Relaxed structures: Cr2Mn

Films of Cr2Mn were cut with (0001), (10-10), (11-20) or (10-11) faces. Each has the bulk's composition, and bare surfaces. Indices refer to the conventional cell of the ordered crystal (P-3m1). On the cubic axes of the simpler crystal in which Cr and Mn aren't told apart, (0001) is of the type {111}, (10-10) is of the type {211}, (11-20) is of the type {110} and (10-11) is of the type {411}. The in-plane lattice was held at the bulk's, and all atoms relaxed.

Cr2Mn (P-3m1), relaxed in r2SCAN:
{"group": "P-3m1", "cell": {"a": 3.957, "c": 2.444}, "sites": [["Cr", "2d", "1/3", "2/3", 0.3396], ["Mn", "1a", 0, 0, 0]]}

Cr2Mn (P-3m1), relaxed in PBEsol:
{"group": "P-3m1", "cell": {"a": 3.935, "c": 2.436}, "sites": [["Cr", "2d", "1/3", "2/3", 0.3415], ["Mn", "1a", 0, 0, 0]]}

Cr2Mn (P-3m1), relaxed in r2SCAN+rVV10:
{"group": "P-3m1", "cell": {"a": 3.948, "c": 2.438}, "sites": [["Cr", "2d", "1/3", "2/3", 0.3397], ["Mn", "1a", 0, 0, 0]]}

The (0001) surface of Cr2Mn (P-3m1), 12.2 Å film, relaxed in r2SCAN (doubtful):
15
Lattice="3.9572 0 0 -1.9786 3.427 0 0 0 24.4056" pbc="T T F"
Cr 0 2.285 6.731
Mn 0 0 7.416
Cr 1.979 1.142 8.015
Cr 0 2.285 8.936
Mn 0 0 9.714
Cr 1.979 1.142 10.611
Cr 0 2.285 11.372
Mn 0 0 12.203
Cr 1.979 1.142 13.034
Cr 0 2.285 13.795
Mn 0 0 14.692
Cr 1.979 1.142 15.469
Cr 0 2.285 16.391
Mn 0 0 16.989
Cr 1.979 1.142 17.674

The (0001) surface of Cr2Mn (P-3m1), 12.2 Å film, relaxed in PBEsol (doubtful):
15
Lattice="3.9346 0 0 -1.9673 3.4074 0 0 0 24.4056" pbc="T T F"
Cr 0 2.272 6.76
Mn 0 0 7.438
Cr 1.967 1.136 8.006
Cr 0 2.272 8.966
Mn 0 0 9.727
Cr 1.967 1.136 10.615
Cr 0 2.272 11.375
Mn 0 0 12.203
Cr 1.967 1.136 13.03
Cr 0 2.272 13.79
Mn 0 0 14.679
Cr 1.967 1.136 15.44
Cr 0 2.272 16.399
Mn 0 0 16.967
Cr 1.967 1.136 17.646

The (0001) surface of Cr2Mn (P-3m1), 12.2 Å film, relaxed in r2SCAN+rVV10 (doubtful):
15
Lattice="3.9478 0 0 -1.9739 3.4189 0 0 0 24.4056" pbc="T T F"
Cr 0 2.279 6.734
Mn 0 0 7.423
Cr 1.974 1.14 8.027
Cr 0 2.279 8.943
Mn 0 0 9.722
Cr 1.974 1.14 10.613
Cr 0 2.279 11.373
Mn 0 0 12.203
Cr 1.974 1.14 13.032
Cr 0 2.279 13.793
Mn 0 0 14.683
Cr 1.974 1.14 15.463
Cr 0 2.279 16.378
Mn 0 0 16.983
Cr 1.974 1.14 17.672

The (10-10) surface of Cr2Mn (P-3m1), 10.2 Å film, relaxed in r2SCAN:
9
Lattice="2.4433 0 0 0 3.9572 0 0 0 22.0865" pbc="T T F"
Cr 0.893 0 6.654
Mn 0.073 1.979 7.573
Cr 1.578 0 8.738
Cr 0.804 1.979 9.879
Mn 0 0 11.043
Cr 1.639 1.979 12.207
Cr 0.866 0 13.349
Mn 2.37 1.979 14.513
Cr 1.55 0 15.432

The (10-10) surface of Cr2Mn (P-3m1), 10.2 Å film, relaxed in PBEsol:
9
Lattice="2.4355 0 0 0 3.9346 0 0 0 22.0865" pbc="T T F"
Cr 0.907 0 6.674
Mn 0.077 1.967 7.596
Cr 1.575 0 8.749
Cr 0.799 1.967 9.887
Mn 0 0 11.043
Cr 1.636 1.967 12.2
Cr 0.86 0 13.337
Mn 2.359 1.967 14.49
Cr 1.529 0 15.412

The (10-10) surface of Cr2Mn (P-3m1), 10.2 Å film, relaxed in r2SCAN+rVV10:
9
Lattice="2.4376 0 0 0 3.9478 0 0 0 22.0865" pbc="T T F"
Cr 0.891 0 6.657
Mn 0.071 1.974 7.581
Cr 1.575 0 8.743
Cr 0.803 1.974 9.883
Mn 0 0 11.043
Cr 1.634 1.974 12.204
Cr 0.863 0 13.343
Mn 2.367 1.974 14.505
Cr 1.546 0 15.429

The (11-20) surface of Cr2Mn (P-3m1), 9.8 Å film, relaxed in r2SCAN:
15
Lattice="2.4433 0 0 0 6.854 0 0 0 20.8691" pbc="T T F"
Cr 1.62 1.171 6.541
Cr 0.823 5.683 6.541
Mn 0 3.427 6.577
Mn 0 0 8.413
Cr 0.833 2.274 8.44
Cr 1.61 4.58 8.44
Cr 1.615 1.138 10.435
Mn 0 3.427 10.435
Cr 0.828 5.716 10.435
Cr 0.833 2.274 12.429
Cr 1.61 4.58 12.429
Mn 0 0 12.456
Cr 1.62 1.171 14.328
Mn 0 3.427 14.292
Cr 0.823 5.683 14.328

The (11-20) surface of Cr2Mn (P-3m1), 9.8 Å film, relaxed in PBEsol:
15
Lattice="2.4355 0 0 0 6.8149 0 0 0 20.8691" pbc="T T F"
Cr 1.613 1.164 6.559
Mn 0 3.407 6.597
Cr 0.822 5.651 6.559
Mn 0 0 8.433
Cr 0.836 2.259 8.454
Cr 1.6 4.556 8.454
Cr 1.612 1.133 10.435
Mn 0 3.407 10.435
Cr 0.823 5.682 10.435
Mn 0 0 12.436
Cr 0.836 2.259 12.415
Cr 1.6 4.556 12.415
Cr 1.613 1.164 14.31
Mn 0 3.407 14.272
Cr 0.822 5.651 14.31

The (11-20) surface of Cr2Mn (P-3m1), 9.8 Å film, relaxed in r2SCAN+rVV10:
15
Lattice="2.4376 0 0 0 6.8378 0 0 0 20.8691" pbc="T T F"
Cr 1.616 1.167 6.544
Cr 0.821 5.67 6.544
Mn 0 3.419 6.581
Mn 0 0 8.419
Cr 0.831 2.269 8.446
Cr 1.606 4.569 8.446
Cr 1.611 1.135 10.435
Mn 0 3.419 10.435
Cr 0.827 5.703 10.435
Cr 0.831 2.269 12.423
Cr 1.606 4.569 12.423
Mn 0 0 12.45
Cr 1.616 1.167 14.325
Mn 0 3.419 14.288
Cr 0.821 5.67 14.325

The (10-11) surface of Cr2Mn (P-3m1), 9.9 Å film, relaxed in r2SCAN:
15
Lattice="4.6507 -0.0015 0 -1.6823 3.5817 0 0 0 22.2143" pbc="T T F"
Cr -0.416 1.99 6.64
Mn 1.604 2.939 7.271
Cr 0.819 0.385 7.74
Cr 2.942 1.382 8.396
Mn 0.417 2.382 9.146
Cr 2.525 3.372 9.782
Cr 1.632 0.766 10.43
Mn 3.755 1.764 11.107
Cr 1.227 2.762 11.785
Cr 0.333 0.156 12.432
Mn 2.442 1.147 13.068
Cr -0.084 2.147 13.819
Cr 2.039 3.144 14.474
Mn 1.254 0.589 14.944
Cr 3.275 1.538 15.574

The (10-11) surface of Cr2Mn (P-3m1), 9.9 Å film, relaxed in PBEsol:
15
Lattice="4.6274 0 0 -1.6727 3.5613 0 0 0 22.2143" pbc="T T F"
Cr -0.411 1.981 6.663
Mn 1.617 2.933 7.267
Cr 0.829 0.39 7.748
Cr 2.932 1.377 8.417
Mn 0.418 2.37 9.149
Cr 2.518 3.356 9.783
Cr 1.625 0.763 10.435
Mn 3.736 1.755 11.107
Cr 1.22 2.747 11.779
Cr 0.327 0.154 12.431
Mn 2.427 1.14 13.066
Cr -0.087 2.133 13.798
Cr 2.016 3.12 14.467
Mn 1.229 0.577 14.948
Cr 3.256 1.529 15.551

The (10-11) surface of Cr2Mn (P-3m1), 9.9 Å film, relaxed in r2SCAN+rVV10:
15
Lattice="4.6397 -0.0015 0 -1.6784 3.5733 0 0 0 22.2143" pbc="T T F"
Cr -0.417 1.985 6.643
Mn 1.603 2.934 7.272
Cr 0.818 0.384 7.747
Cr 2.934 1.378 8.403
Mn 0.414 2.375 9.148
Cr 2.518 3.364 9.784
Cr 1.628 0.765 10.432
Mn 3.746 1.759 11.107
Cr 1.224 2.756 11.782
Cr 0.333 0.157 12.43
Mn 2.437 1.145 13.066
Cr -0.082 2.142 13.811
Cr 2.034 3.136 14.468
Mn 1.248 0.586 14.942
Cr 3.269 1.535 15.571
